NaSrAs (F-43m)

This crystal was derived from NaSrP (F-43m) by replacing P by As.

Method
Structure relaxed by r2SCAN in the program VASP. Also run on that structure: the hybrid HSE06 (VASP). Relaxed separately: PBEsol (Quantum ESPRESSO).

Computing times, on virtual CPUs of a shared Intel Xeon server
Method | k-points | One run
r2SCAN (VASP) | 7×7×7 | not given
PBEsol (Quantum ESPRESSO) | 7×7×7 | 66 s on 1 CPU
SCAN (GPAW) | 7×7×7 | not given
rMGGAC (VASP) | 7×7×7 | not given
r2SCANh (VASP) | 4×4×4 | not given
HSE06 (VASP) | 4×4×4 | not given
RPA@r2SCAN (VASP) | n/a | not given
One run is the wall time to compute the 3-atom cell from scratch, at fixed geometry with those k-points, plus any analysis of its bands, orbitals and charges, which differs between methods. The RPA's time for a cell covers about twenty starts of its program, on the primitive cell and several k-meshes, which count as one run.

A mobility here is the drift mobility that phonons alone allow, with no impurities, defects or alloy disorder; a Hall mobility can be 0.6 to 2 times that. It is from the Boltzmann equation at the r2SCAN geometry, with bands fitted to a separate HSE06 run and spin–orbit coupling added. The phonons and couplings are PBEsol's, as the program for them takes no meta-GGA. The phonons are adjusted to match the speeds of sound and zone-centre vibrations of r2SCAN (VASP), and PBEsol's permittivity is lowered by a rule tuned to measured ones. In tests with r2SCAN the mobility was 0.7 to 1.2 times the highest measured one for the purest crystals (Si, Ge, GaAs and InP). Across 33 crystals this ratio was typically 1.3, as it was with PBEsol, and between 0.8 and 5 in four cases out of five. A change of under about 10% can be numerical.

Structure
The crystal is cubic (F-43m). Its primitive cell in extended XYZ format, in Å:
3
Lattice="0 3.5994 3.5994 3.5994 0 3.5994 3.5994 3.5994 0" pbc="T T T"
Na 0 0 0
As 5.399 5.399 5.399
Sr 3.599 3.599 3.599

Properties
Method | Band gap (eV) | Formation energy (eV/atom) | Volume per atom (Å³) | Electron mobility at 300 K (mean over directions), in cm²/(V s)
r2SCAN | 1.79 | −1.050 | 31.09 | 285
HSE06 | 1.99 | n/a | n/a | n/a
PBEsol | 1.27 | −0.841 | 30.33 | n/a

In r2SCAN the gap is indirect; the valence edge is mainly As p; the conduction edge is mainly As s and Na s.

Stability
At 0 K, r2SCAN finds no imaginary vibration at the zone centre. The RPA's numerical error is about 5 meV per atom in a crystal with a clear gap and 15 in one without, or at times three times that, so it doesn't resolve smaller differences. In RPA@r2SCAN (VASP), at the r2SCAN geometry, this crystal's formation energy from the elements is −1.011 eV/atom.